Relaxed structures: Zr6CuTe2

Films of Zr6CuTe2 with (10-10) faces were cut to different thicknesses. Each has the bulk's composition, and bare surfaces. Indices refer to the conventional cell of the ordered crystal (P-62m). The in-plane lattice was held at the bulk's, and all atoms relaxed.

The (10-10) surface of Zr6CuTe2 (P-62m), 6.6 Å film, relaxed in r2SCAN:
9
Lattice="7.6564 0 0 0 3.8153 0 0 0 18.3595" pbc="T T F"
Zr 2.209 0 6.923
Te 7.588 1.908 6.875
Zr 4.754 1.908 7.576
Cu 3.988 0 9.18
Zr 7.002 0 9.18
Zr 2.017 1.908 9.18
Zr 4.754 1.908 10.784
Zr 2.209 0 11.437
Te 7.588 1.908 11.485

The (10-10) surface of Zr6CuTe2 (P-62m), 6.6 Å film, relaxed in PBEsol:
9
Lattice="7.591 0 0 0 3.7545 0 0 0 18.3595" pbc="T T F"
Zr 2.211 0 6.928
Te 7.529 1.877 6.907
Zr 4.715 1.877 7.565
Cu 3.938 0 9.18
Zr 6.922 0 9.18
Zr 1.981 1.877 9.18
Zr 4.715 1.877 10.794
Zr 2.211 0 11.431
Te 7.529 1.877 11.452

The (10-10) surface of Zr6CuTe2 (P-62m), 13.1 Å film, relaxed in r2SCAN:
18
Lattice="7.6564 0 0 0 3.8153 0 0 0 24.9332" pbc="T T F"
Zr 2.234 0 6.793
Te 7.585 1.908 6.899
Zr 4.691 1.908 7.49
Cu 3.903 0 9.123
Zr 6.977 0 9.202
Zr 1.988 1.908 9.166
Zr 4.773 1.908 10.722
Te 0.015 1.908 11.39
Zr 2.286 0 11.846
Zr 6.115 0 13.087
Te 3.843 1.908 13.543
Zr 0.945 1.908 14.211
Zr 3.149 0 15.732
Cu 0.075 0 15.81
Zr 5.816 1.908 15.767
Zr 0.863 1.908 17.443
Te 3.757 1.908 18.035
Zr 6.062 0 18.14

The (10-10) surface of Zr6CuTe2 (P-62m), 13.1 Å film, relaxed in PBEsol:
18
Lattice="7.591 0 0 0 3.7545 0 0 0 24.9332" pbc="T T F"
Zr 2.226 0 6.852
Te 7.527 1.877 6.95
Zr 4.666 1.877 7.539
Cu 3.866 0 9.165
Zr 6.901 0 9.229
Zr 1.957 1.877 9.187
Zr 4.737 1.877 10.754
Te 0.011 1.877 11.396
Zr 2.267 0 11.848
Zr 6.062 0 13.085
Te 3.807 1.877 13.537
Zr 0.941 1.877 14.179
Zr 3.106 0 15.704
Zr 5.753 1.877 15.746
Cu 0.071 0 15.768
Zr 0.871 1.877 17.394
Te 3.731 1.877 17.984
Zr 6.022 0 18.082

The (10-10) surface of Zr6CuTe2 (P-62m), 19.7 Å film, relaxed in r2SCAN:
27
Lattice="7.6564 0 0 0 3.8153 0 0 0 31.507" pbc="T T F"
Zr 2.221 0 6.767
Te 7.574 1.908 6.871
Zr 4.679 1.908 7.46
Cu 3.895 0 9.094
Zr 1.982 1.908 9.139
Zr 6.963 0 9.172
Zr 4.762 1.908 10.695
Te 0.006 1.908 11.356
Zr 2.285 0 11.821
Zr 6.107 0 13.055
Te 3.846 1.908 13.536
Zr 0.939 1.908 14.166
Cu 0.023 0 15.753
Zr 3.155 0 15.753
Zr 5.839 1.908 15.753
Zr 0.939 1.908 17.341
Te 3.846 1.908 17.971
Zr 6.107 0 18.452
Zr 2.285 0 19.686
Te 0.006 1.908 20.151
Zr 4.762 1.908 20.812
Zr 6.963 0 22.335
Cu 3.895 0 22.413
Zr 1.982 1.908 22.368
Zr 4.679 1.908 24.047
Te 7.574 1.908 24.636
Zr 2.221 0 24.74

The (10-10) surface of Zr6CuTe2 (P-62m), 19.7 Å film, relaxed in PBEsol:
27
Lattice="7.591 0 0 0 3.7545 0 0 0 31.507" pbc="T T F"
Zr 2.216 0 6.853
Te 7.518 1.877 6.949
Zr 4.658 1.877 7.538
Cu 3.859 0 9.164
Zr 6.89 0 9.227
Zr 1.951 1.877 9.186
Zr 4.729 1.877 10.754
Te 0.006 1.877 11.391
Zr 2.267 0 11.852
Zr 6.052 0 13.079
Te 3.808 1.877 13.556
Zr 0.933 1.877 14.168
Cu 0.019 0 15.753
Zr 3.121 0 15.753
Zr 5.771 1.877 15.753
Zr 0.933 1.877 17.339
Te 3.808 1.877 17.951
Zr 6.052 0 18.428
Zr 2.267 0 19.655
Te 0.006 1.877 20.116
Zr 4.729 1.877 20.752
Cu 3.859 0 22.343
Zr 6.89 0 22.28
Zr 1.951 1.877 22.321
Zr 4.658 1.877 23.969
Te 7.518 1.877 24.558
Zr 2.216 0 24.654
